Relaxed structures: PbBi

The crystal structure of PbBi was changed from C2/m to CsCl type, P-6m2 or CuPt type. The composition was held, and the atoms and the lattice relaxed within each structure's symmetry.

PbBi (R-3m), unstable to distortion according to a learned potential, relaxed in PBE:
{"group": "R-3m", "cell": {"a": 3.567, "c": 17.508}, "sites": [["Bi", "3a", 0, 0, 0], ["Pb", "3b", 0, 0, 0.5]]}
